Relaxed structures: Zr8N3O2

Films of Zr8N3O2 with (110) faces were cut to different thicknesses. Each has the bulk's composition, and bare surfaces. Indices refer to the conventional cell of the ordered crystal (C2/m). The in-plane lattice was held at the bulk's, and all atoms relaxed.

Zr8N3O2 (C2/m), relaxed in PBEsol:
{"group": "C2/m", "cell": {"a": 10.426, "b": 6.472, "c": 5.569, "beta": 90.64}, "sites": [["N", "2a", 0, 0, 0], ["N", "4h", 0, 0.248, 0.5], ["O", "4i", 0.2414, 0.5, 0.0048], ["Zr", "4i", 0.1207, 0, 0.6723], ["Zr", "4i", 0.1208, 0.5, 0.6659], ["Zr", "8j", 0.1247, 0.2444, 0.1689]]}

Zr8N3O2 (C2/m), relaxed in r2SCAN+D3(BJ)-ATM:
{"group": "C2/m", "cell": {"a": 10.464, "b": 6.516, "c": 5.612, "beta": 90.69}, "sites": [["N", "2a", 0, 0, 0], ["N", "4h", 0, 0.2474, 0.5], ["O", "4i", 0.2414, 0.5, 0.0053], ["Zr", "4i", 0.1213, 0.5, 0.6661], ["Zr", "4i", 0.1216, 0, 0.6716], ["Zr", "8j", 0.1243, 0.2446, 0.1688]]}

The (110) surface of Zr8N3O2 (C2/m), 5.5 Å film, relaxed in r2SCAN:
13
Lattice="5.6251 -0.0032 0 -0.062 6.1796 0 0 0 17.1706" pbc="T T F"
Zr 1.062 3.647 6.72
Zr 1.887 0.571 6.816
O 0 5.695 7.14
N 2.806 2.535 7.248
Zr 4.726 1.482 7.824
Zr 3.797 4.549 7.821
N -0.002 3.438 8.585
Zr 1.825 2.324 9.35
Zr 0.896 5.392 9.347
N 2.815 4.339 9.922
O -0.003 1.182 10.031
Zr 3.797 0.123 10.355
Zr 4.559 3.227 10.451

The (110) surface of Zr8N3O2 (C2/m), 5.5 Å film, relaxed in PBEsol:
13
Lattice="5.5686 -0.0004 0 -0.0583 6.1354 0 0 0 17.1706" pbc="T T F"
Zr 1.042 3.622 6.732
Zr 1.856 0.579 6.81
O -0.013 5.649 7.122
N 2.783 2.509 7.264
Zr 4.676 1.467 7.848
Zr 3.757 4.503 7.826
N 0 3.414 8.585
Zr 1.811 2.324 9.345
Zr 0.892 5.36 9.323
N 2.786 4.318 9.907
O 0.012 1.179 10.049
Zr 3.771 0.113 10.361
Zr 4.527 3.205 10.439

The (110) surface of Zr8N3O2 (C2/m), 5.5 Å film, relaxed in r2SCAN+D3(BJ)-ATM:
13
Lattice="5.6117 -0.0016 0 -0.0601 6.1626 0 0 0 17.1706" pbc="T T F"
Zr 1.058 3.64 6.717
Zr 1.882 0.57 6.811
O -0.003 5.678 7.136
N 2.801 2.529 7.249
Zr 4.715 1.478 7.827
Zr 3.786 4.539 7.821
N -0.001 3.429 8.585
Zr 1.824 2.317 9.35
Zr 0.895 5.378 9.344
N 2.808 4.328 9.921
O 0.001 1.18 10.035
Zr 3.788 0.124 10.36
Zr 4.552 3.217 10.454

The (110) surface of Zr8N3O2 (C2/m), 11.0 Å film, relaxed in r2SCAN:
26
Lattice="5.6251 -0.0032 0 -0.062 6.1796 0 0 0 22.6694" pbc="T T F"
Zr 1.832 0.569 6.719
Zr 1.054 3.668 6.676
O -0.051 5.696 7.11
N 2.804 2.532 7.207
Zr 4.712 1.456 7.871
Zr 3.76 4.515 7.887
N 0.013 3.408 8.532
Zr 1.846 2.309 9.304
Zr 0.926 5.387 9.287
N 2.817 4.293 9.917
O 0.035 1.151 10.045
Zr 3.771 0.067 10.641
Zr 4.675 3.206 10.569
Zr 1.91 4.066 12.028
Zr 1.006 0.926 12.101
O 0.021 2.985 12.624
N 2.802 6.019 12.752
Zr 3.836 1.824 13.365
Zr 4.693 4.925 13.382
N 0.043 0.727 14.138
Zr 0.969 2.677 14.799
Zr 1.859 5.797 14.783
N 2.877 1.6 15.462
O 0.045 4.619 15.56
Zr 4.627 0.465 15.994
Zr 3.85 3.563 15.95

The (110) surface of Zr8N3O2 (C2/m), 11.0 Å film, relaxed in PBEsol:
26
Lattice="5.5686 -0.0004 0 -0.0583 6.1354 0 0 0 22.6694" pbc="T T F"
Zr 1.798 0.585 6.736
Zr 1.034 3.646 6.717
O 5.499 5.657 7.117
N 2.785 2.504 7.235
Zr 4.661 1.458 7.908
Zr 3.728 4.472 7.91
N 0.014 3.394 8.577
Zr 1.828 2.305 9.315
Zr 0.925 5.361 9.288
N 2.789 4.267 9.932
O 0.031 1.139 10.049
Zr 4.629 3.181 10.582
Zr 3.739 0.062 10.654
Zr 1.888 4.044 12.015
Zr 0.997 0.925 12.087
O 0.026 2.967 12.62
N 2.779 5.975 12.737
Zr 3.798 1.801 13.355
Zr 4.643 4.88 13.381
N 0.044 0.712 14.092
Zr 0.966 2.647 14.762
Zr 1.84 5.769 14.759
N 2.841 1.602 15.434
O 0.069 4.584 15.552
Zr 3.828 3.521 15.933
Zr 4.593 0.46 15.952

The (110) surface of Zr8N3O2 (C2/m), 11.0 Å film, relaxed in r2SCAN+D3(BJ)-ATM:
26
Lattice="5.6117 -0.0016 0 -0.0601 6.1626 0 0 0 22.6694" pbc="T T F"
Zr 1.831 0.568 6.724
Zr 1.052 3.659 6.681
O -0.051 5.679 7.113
N 2.801 2.526 7.213
Zr 4.703 1.452 7.878
Zr 3.752 4.505 7.893
N 0.015 3.399 8.538
Zr 1.845 2.302 9.31
Zr 0.925 5.374 9.291
N 2.811 4.282 9.921
O 0.035 1.147 10.046
Zr 3.762 0.07 10.642
Zr 4.667 3.198 10.573
Zr 1.907 4.053 12.027
Zr 1.002 0.925 12.097
O 0.022 2.977 12.623
N 2.797 6.004 12.749
Zr 3.824 1.821 13.359
Zr 4.684 4.912 13.378
N 0.042 0.725 14.132
Zr 0.965 2.67 14.791
Zr 1.857 5.78 14.776
N 2.867 1.596 15.456
O 0.049 4.608 15.556
Zr 3.838 3.555 15.945
Zr 4.617 0.464 15.989

The (110) surface of Zr8N3O2 (C2/m), 16.5 Å film, relaxed in r2SCAN:
39
Lattice="5.6251 -0.0032 0 -0.062 6.1796 0 0 0 28.1683" pbc="T T F"
Zr 1.823 0.56 6.69
Zr 1.049 3.66 6.652
O 5.564 5.685 7.085
N 2.801 2.521 7.185
Zr 4.706 1.45 7.85
Zr 3.756 4.5 7.865
N 0.009 3.402 8.512
Zr 1.841 2.304 9.279
Zr 0.924 5.382 9.257
N 2.813 4.288 9.897
O 0.026 1.139 10.006
Zr 3.773 0.055 10.626
Zr 4.674 3.189 10.568
Zr 1.893 4.07 11.991
Zr 0.995 0.95 12.065
O -0.004 2.992 12.63
N 2.807 6.027 12.717
Zr 3.816 1.784 13.411
Zr 4.686 4.922 13.408
N 0.058 0.697 14.084
Zr 0.993 2.649 14.76
Zr 1.863 5.787 14.758
N 2.872 1.544 15.451
O 0.058 4.582 15.538
Zr 4.746 0.441 16.103
Zr 3.786 3.501 16.177
Zr 1.968 1.337 17.542
Zr 1.005 4.382 17.6
O 0.09 0.256 18.162
N 2.867 3.283 18.271
Zr 4.756 2.189 18.911
Zr 3.838 5.267 18.89
N 0.046 4.172 19.656
Zr 1.923 3.071 20.304
Zr 0.973 6.121 20.318
N 2.878 5.05 20.983
O 0.115 1.886 21.083
Zr 3.918 0.832 21.478
Zr 4.63 3.911 21.517

The (110) surface of Zr8N3O2 (C2/m), 16.5 Å film, relaxed in PBEsol:
39
Lattice="5.5686 -0.0004 0 -0.0583 6.1354 0 0 0 28.1683" pbc="T T F"
Zr 1.796 0.583 6.732
Zr 1.032 3.645 6.718
O 5.495 5.658 7.117
N 2.786 2.502 7.234
Zr 4.659 1.461 7.91
Zr 3.728 4.466 7.91
N 0.01 3.397 8.582
Zr 1.825 2.308 9.313
Zr 0.925 5.364 9.282
N 2.788 4.267 9.934
O 0.029 1.135 10.034
Zr 4.629 3.17 10.604
Zr 3.741 0.06 10.66
Zr 1.876 4.052 12.002
Zr 0.987 0.952 12.076
O 0.002 2.979 12.647
N 2.782 5.984 12.724
Zr 3.783 1.768 13.419
Zr 4.639 4.889 13.42
N 0.058 0.692 14.084
Zr 0.987 2.63 14.748
Zr 1.843 5.752 14.749
N 2.844 1.535 15.444
O 0.055 4.541 15.521
Zr 4.698 0.432 16.092
Zr 3.75 3.468 16.166
Zr 1.943 1.324 17.509
Zr 0.997 4.349 17.564
O 0.087 0.25 18.135
N 2.838 3.252 18.234
Zr 4.701 2.156 18.886
Zr 3.801 5.212 18.855
N 0.048 4.123 19.587
Zr 1.898 3.054 20.258
Zr 0.967 6.059 20.259
N 2.84 5.017 20.934
O 0.131 1.862 21.051
Zr 3.888 0.801 21.436
Zr 4.594 3.874 21.451

The (110) surface of Zr8N3O2 (C2/m), 16.5 Å film, relaxed in r2SCAN+D3(BJ)-ATM:
39
Lattice="5.6117 -0.0016 0 -0.0601 6.1626 0 0 0 28.1683" pbc="T T F"
Zr 1.824 0.559 6.702
Zr 1.048 3.651 6.664
O 5.552 5.67 7.096
N 2.8 2.515 7.198
Zr 4.698 1.447 7.865
Zr 3.75 4.49 7.878
N 0.012 3.393 8.526
Zr 1.842 2.297 9.292
Zr 0.924 5.369 9.267
N 2.808 4.277 9.907
O 0.028 1.136 10.015
Zr 3.765 0.058 10.634
Zr 4.667 3.181 10.578
Zr 1.891 4.057 11.997
Zr 0.993 0.948 12.068
O -0.002 2.985 12.635
N 2.802 6.01 12.72
Zr 3.806 1.783 13.41
Zr 4.677 4.909 13.41
N 0.058 0.695 14.084
Zr 0.99 2.643 14.758
Zr 1.862 5.769 14.758
N 2.866 1.542 15.448
O 0.058 4.569 15.534
Zr 4.735 0.441 16.1
Zr 3.776 3.495 16.171
Zr 1.963 1.332 17.534
Zr 1.001 4.37 17.59
O 0.088 0.255 18.153
N 2.859 3.275 18.261
Zr 4.744 2.183 18.901
Zr 3.826 5.255 18.877
N 0.045 4.161 19.643
Zr 1.918 3.061 20.29
Zr 0.969 6.105 20.304
N 2.868 5.036 20.97
O 0.116 1.882 21.072
Zr 3.904 0.83 21.466
Zr 4.62 3.901 21.504
